Relaxed structures: In2Al2Se3Te

In In2Al2Se3Te, every In atom was replaced by Li, Cu or Tl. Each began in the structure of In2Al2Se3Te, and the atoms and the lattice relaxed within its symmetry.

In2Al2Se3Te (Pm), relaxed in rev-vdW-DF2 (VASP):
{"group": "Pm", "cell": {"a": 6.871, "b": 3.944, "c": 8.801, "beta": 105.02}, "sites": [["Al", "1a", 0.1134, 0, 0.3616], ["Al", "1b", 0.497, 0.5, 0.9814], ["In", "1a", 0.0172, 0, 0.0461], ["In", "1b", 0.6059, 0.5, 0.2989], ["Se", "1a", 0.6251, 0, 0.871], ["Se", "1a", 0.8249, 0, 0.4733], ["Se", "1b", 0.3214, 0.5, 0.4711], ["Te", "1b", 0.1106, 0.5, 0.8428]]}

Li2Al2Se3Te (Pm), held on the lattice of In2Al2Se3Te, relaxed in rev-vdW-DF2 (VASP):
{"group": "Pm", "cell": {"a": 6.87, "b": 3.947, "c": 8.795, "beta": 105.03}, "sites": [["Al", "1a", 0.1191, 0, 0.559], ["Al", "1b", 0.4631, 0.5, 0.7689], ["Li", "1a", 0.9295, 0, 0.1021], ["Li", "1b", 0.6863, 0.5, 0.4426], ["Se", "1a", 0.6643, 0, 0.848], ["Se", "1a", 0.8274, 0, 0.3492], ["Se", "1b", 0.3334, 0.5, 0.4828], ["Te", "1b", 0.0923, 0.5, 0.7936]]}
